Relaxed structures: HfO2

In HfO2, every O atom was replaced by S or Se. Each began in the structure of HfO2, and the atoms and the lattice relaxed within its symmetry.

HfS2 (P21/c), relaxed in PBEsol:
{"group": "P2_1/c", "cell": {"a": 5.989, "b": 6.314, "c": 6.261, "beta": 98.85}, "sites": [["Hf", "4e", 0.2895, 0.0589, 0.1995], ["S", "4e", 0.0831, 0.1333, 0.8156], ["S", "4e", 0.423, 0.7285, 0.9956]]}
